Relaxed structures: AgInO2

In AgInO2, every Ag atom was replaced by Na or Cu. Each began in the structure of AgInO2, and the atoms and the lattice relaxed within its symmetry.

NaInO2 (R-3m), held on the lattice of AgInO2, relaxed in PBEsol (VASP):
{"group": "R-3m", "cell": {"a": 3.286, "c": 18.816}, "sites": [["In", "3b", 0, 0, 0.5], ["Na", "3a", 0, 0, 0], ["O", "6c", 0, 0, 0.1092]]}
